Mo2ZnC (R-3m)

This crystal was built from Cr2ZnC (R-3m) by replacing Cr by Mo.

Our DFT code relaxed the cell in r2SCAN, with our DFT code's soft PAW datasets, plane waves to 500 eV, Gaussian smearing of 0.1 eV. That geometry also served for the hybrid HSE06 (our DFT code) and RPA@r2SCAN (VASP). A copy was also relaxed with the machine-learned potential SevenNet-0.

Computing times, on virtual CPUs of a shared Intel Xeon server
Method | k-points | One run
r2SCAN (our DFT code) | 16×16×16 | 4.6 min on 1 CPU
r2SCAN (VASP) | 16×16×16 | not given
mBEEF (VASP) | 16×16×16 | not given
r2SCAN (our DFT code, second run) | 16×16×16 | 93 s on 2 CPUs
HSE06 (our DFT code) | 13×13×13 | 2.5 min on 8 CPUs
RPA@r2SCAN (VASP) | n/a | not given
SevenNet-0 | n/a | 5 s on 1 CPU
PBEsol+DMFT (w2dynamics) | 16×16×16 | not given
One run is the wall time to compute the 4-atom cell from scratch, at fixed geometry with those k-points, plus any analysis of its bands, orbitals and charges, which differs between methods. The RPA's time for a cell covers about twenty starts of its program, on the primitive cell and several k-meshes, which count as one run. DMFT's k-points and times are for primitive cells, which can have fewer atoms, and one run covers its bands and all the iterations of its loop.

The formation energy's elemental references include diamond-cubic C. The RPA's numerical error is about 5 meV per atom in a crystal with a clear gap and 15 in one without, or at times three times that, so it doesn't resolve smaller differences. The Fermi velocity is from interpolated bands, which at times puts it 10 to 20% too low. HSE06 tends to make a metal's bands too wide and its moments too large, so a GGA is often nearer to measurement. The density of states is a broadened average over interpolated bands, and can be 20% or more from the value at the Fermi level itself.

The crystal is trigonal (R-3m). Its primitive cell in extended XYZ format, in Å:
4
Lattice="1.5154 2.6248 0 -1.5154 2.6248 0 0 -1.7499 6.6822" pbc="T T T"
C 0 1.75 3.341
Mo 0 0 4.495
Mo 0 3.5 2.187
Zn 0 0 0

Property | Method and value
Formation energy (eV/atom) | r2SCAN gives 0.020, RPA@r2SCAN gives 0.037, SevenNet-0 gives −0.088
Volume per atom (Å³) | r2SCAN gives 13.29, SevenNet-0 gives 13.49
Bulk modulus (GPa) | SevenNet-0 gives 178
Density of states at E_F (states/eV per atom) | r2SCAN gives 0.68, HSE06 gives 0.52
Mean Fermi velocity (10⁵ m/s) | r2SCAN gives 3.9, HSE06 gives 5.0

It has no band gap in r2SCAN, and the states at the Fermi level are mainly Mo d. It has none in HSE06 either. Dynamical mean-field theory (PBEsol+DMFT in w2dynamics; U = 3.2 eV and J = 0.53 eV on Mo d) describes the paramagnet at 600 K. Such results depend on U and J. The paramagnet is a Fermi liquid. It has a mass enhancement of 1.1 and no large unscreened d moment.

At 0 K, SevenNet-0 finds it unstable, with imaginary vibration in a supercell of 16 atoms (down to 83i cm⁻¹).